Relaxed structures: WMoS2Se2

Sheets with different numbers of (100) layers were taken from layered WMoS2Se2, stacked as in the bulk. Indices refer to the conventional cell of the ordered crystal (Cm). Each sheet stands free in vacuum, and its atoms and in-plane lattice relaxed.

WMoS2Se2 (Cm), relaxed in r2SCAN+D3(BJ) (VASP):
{"group": "Cm", "cell": {"a": 12.915, "b": 3.234, "c": 5.605, "beta": 98.97}, "sites": [["Mo", "2a", 0.4987, 0.5, 0.0045], ["S", "2a", 0.1201, 0, 0.3766], ["S", "2a", 0.3781, 0.5, 0.2912], ["Se", "2a", 0.13, 0.5, 0.8802], ["Se", "2a", 0.3677, 0, 0.7843], ["W", "2a", 0.4993, 0, 0.4946]]}

WMoS2Se2 (Cm), relaxed in r2SCAN+rVV10 (VASP):
{"group": "Cm", "cell": {"a": 13.024, "b": 3.236, "c": 5.607, "beta": 98.93}, "sites": [["Mo", "2a", 0.4987, 0.5, 0.0046], ["S", "2a", 0.1191, 0, 0.3766], ["S", "2a", 0.3791, 0.5, 0.2914], ["Se", "2a", 0.1291, 0.5, 0.8797], ["Se", "2a", 0.3687, 0, 0.7842], ["W", "2a", 0.4993, 0, 0.4946]]}

A sheet of WMoS2Se2 (Cm), 1 layer, relaxed in r2SCAN+rVV10 (VASP):
6
Lattice="5.599 0 0 0 3.2331 0 0 0 16.3794" pbc="T T F"
Se 0.938 1.617 6.507
S 3.727 0 6.645
Mo 5.573 0 8.187
W 2.826 1.617 8.187
S 3.727 0 9.729
Se 0.938 1.617 9.867

A sheet of WMoS2Se2 (Cm), 2 layers, relaxed in r2SCAN+D3(BJ) (VASP):
12
Lattice="5.6031 0 0 0 3.2341 0 0 0 22.6042" pbc="T T F"
Se 0.937 1.617 6.413
S 3.73 0 6.55
Mo 5.575 0 8.093
W 2.829 1.617 8.092
S 3.728 0 9.637
Se 0.939 1.617 9.768
Se 5.529 0 12.832
S 2.726 1.617 12.961
W 1.821 0 14.503
Mo 4.569 1.617 14.51
S 2.721 1.617 16.047
Se 5.535 0 16.188
